Relaxed structures: SiO2

In SiO2, one Si atom in 8 (site 4 of 4) was replaced by P or Fe. All runs used one cell of 24 atoms, in which the atoms and the lattice relaxed.

Fe substituting for Si (site 4 of 4) in SiO2 (P1), 1 in 8, spin-polarized, relaxed in PBEsol:
24
Lattice="2.5864 -3.6769 -6.2883 -3.9423 3.3201 -5.6321 3.418 7.0166 0.2839" pbc="T T T"
O 1.967 2.944 -9.938
O -0.489 2.058 -9.281
O -0.245 4.696 -8.88
Fe 0.71 3.207 -8.72
O 1.627 3.467 -7.229
Si 5.795 3.428 -5.856
O -0.402 2.638 -5.783
O 1.947 -2.095 -5.666
Si 0.984 3.498 -5.729
O 2.795 0.443 -5.57
O 4.571 2.418 -5.554
O 0.677 5.005 -5.259
O 1.343 7.553 -5.192
Si 3.293 1.799 -4.794
Si -1.537 1.951 -4.847
Si 2.263 -0.84 -4.703
O 2.075 2.863 -4.706
O -2.8 2.962 -4.694
Si 0.823 6.281 -4.289
O 0.953 -0.379 -3.884
O -0.842 1.574 -3.412
O 1.897 6.031 -3.079
Si -0.326 0.068 -3.002
O 0.075 0.061 -1.444

Fe substituting for Si (site 4 of 4) in SiO2 (P1), 1 in 8, spin-polarized, relaxed in r2SCAN:
24
Lattice="2.5752 -3.6528 -6.2711 -3.9177 3.3187 -5.6254 3.4084 7.0007 0.2676" pbc="T T T"
O 1.955 2.958 -9.978
O -0.492 2.06 -9.253
O -0.202 4.699 -8.872
Fe 0.73 3.194 -8.708
O 1.653 3.413 -7.209
Si 5.76 3.438 -5.854
O -0.391 2.659 -5.768
Si 1.003 3.493 -5.721
O 1.922 -2.082 -5.633
O 4.548 2.425 -5.551
O 2.788 0.443 -5.533
O 0.721 5.007 -5.284
O 1.354 7.557 -5.205
Si 3.289 1.801 -4.78
Si -1.525 1.967 -4.847
Si 2.243 -0.831 -4.68
O 2.069 2.851 -4.688
O -2.789 2.965 -4.702
Si 0.826 6.283 -4.321
O 0.948 -0.358 -3.86
O -0.838 1.585 -3.418
O 1.882 6.051 -3.102
Si -0.334 0.088 -2.993
O 0.047 0.079 -1.438
